Relaxed structures: VGeO4

In VGeO4, every V atom was replaced by Ti or Nb. Each began in the structure of VGeO4, and the atoms and the lattice relaxed within its symmetry.

VGeO4 (I-4), spin-polarized, relaxed in PBEsol (our DFT code):
{"group": "I-4", "cell": {"a": 5.218, "c": 8.065}, "sites": [["Ge", "2a", 0, 0, 0], ["O", "8g", 0.1222, 0.2526, 0.8778], ["V", "2d", 0, 0.5, 0.75]]}

VGeO4 (I-4), spin-polarized, relaxed in r2SCAN+D3(BJ)-ATM (our DFT code):
{"group": "I-4", "cell": {"a": 5.049, "c": 8.132}, "sites": [["Ge", "2a", 0, 0, 0], ["O", "8g", 0.1377, 0.2522, 0.8796], ["V", "2d", 0, 0.5, 0.75]]}

VGeO4 (I-4), spin-polarized, relaxed in LDA (SIESTA):
{"group": "I-4", "cell": {"a": 4.778, "c": 8.176}, "sites": [["Ge", "2a", 0, 0, 0], ["O", "8g", 0.169, 0.2544, 0.8768], ["V", "2d", 0, 0.5, 0.75]]}

TiGeO4 (I-4), relaxed in r2SCAN+D3(BJ)-ATM (our DFT code):
{"group": "I-4", "cell": {"a": 5.411, "c": 8.044}, "sites": [["Ge", "2a", 0, 0, 0], ["O", "8g", 0.1004, 0.2441, 0.8769], ["Ti", "2d", 0, 0.5, 0.75]]}

TiGeO4 (I-4), relaxed in LDA (SIESTA):
{"group": "I-4", "cell": {"a": 5.147, "c": 8.001}, "sites": [["Ge", "2a", 0, 0, 0], ["O", "8g", 0.1351, 0.2446, 0.8757], ["Ti", "2d", 0, 0.5, 0.75]]}

NbGeO4 (I-4), unstable to distortion according to a learned potential, relaxed in PBEsol (our DFT code) (doubtful: two programs disagree under PBEsol):
{"group": "I-4", "cell": {"a": 5.66, "c": 8.533}, "sites": [["Ge", "2a", 0, 0, 0], ["Nb", "2d", 0, 0.5, 0.75], ["O", "8g", 0.1025, 0.2496, 0.8744]]}

NbGeO4 (I-4), unstable to distortion according to a learned potential, relaxed in r2SCAN+D3(BJ)-ATM (our DFT code):
{"group": "I-4", "cell": {"a": 5.406, "c": 8.556}, "sites": [["Ge", "2a", 0, 0, 0], ["Nb", "2d", 0, 0.5, 0.75], ["O", "8g", 0.1237, 0.2455, 0.8788]]}

NbGeO4 (I-4), unstable to distortion according to a learned potential, relaxed in HSE06 (our DFT code):
{"group": "I-4", "cell": {"a": 5.564, "c": 8.516}, "sites": [["Ge", "2a", 0, 0, 0], ["Nb", "2d", 0, 0.5, 0.75], ["O", "8g", 0.1043, 0.2466, 0.8781]]}

NbGeO4 (I-4), unstable to distortion according to a learned potential, relaxed in LDA (SIESTA):
{"group": "I-4", "cell": {"a": 5.238, "c": 8.603}, "sites": [["Ge", "2a", 0, 0, 0], ["Nb", "2d", 0, 0.5, 0.75], ["O", "8g", 0.1463, 0.2486, 0.8746]]}

NbGeO4 (I-4), held on the lattice of VGeO4, relaxed in r2SCAN (our DFT code) (doubtful: two programs disagree under PBEsol):
{"group": "I-4", "cell": {"a": 5.127, "c": 8.13}, "sites": [["Ge", "2a", 0, 0, 0], ["Nb", "2d", 0, 0.5, 0.75], ["O", "8g", 0.1637, 0.2454, 0.8822]]}

NbGeO4 (I-4), held on the lattice of VGeO4, relaxed in PBEsol (our DFT code) (doubtful: two programs disagree under PBEsol):
{"group": "I-4", "cell": {"a": 5.218, "c": 8.065}, "sites": [["Ge", "2a", 0, 0, 0], ["Nb", "2d", 0, 0.5, 0.75], ["O", "8g", 0.1614, 0.2512, 0.8795]]}

NbGeO4 (I-4), held on the lattice of VGeO4, relaxed in r2SCAN+D3(BJ)-ATM (our DFT code):
{"group": "I-4", "cell": {"a": 5.049, "c": 8.133}, "sites": [["Ge", "2a", 0, 0, 0], ["Nb", "2d", 0, 0.5, 0.75], ["O", "8g", 0.1712, 0.2451, 0.8826]]}

NbGeO4 (I-4), held on the lattice of VGeO4, relaxed in HSE06 (our DFT code):
{"group": "I-4", "cell": {"a": 5.213, "c": 8.134}, "sites": [["Ge", "2a", 0, 0, 0], ["Nb", "2d", 0, 0.5, 0.75], ["O", "8g", 0.15, 0.2447, 0.883]]}

NbGeO4 (I-4), held on the lattice of VGeO4, relaxed in LDA (SIESTA):
{"group": "I-4", "cell": {"a": 4.778, "c": 8.176}, "sites": [["Ge", "2a", 0, 0, 0], ["Nb", "2d", 0, 0.5, 0.75], ["O", "8g", 0.2047, 0.2529, 0.8795]]}
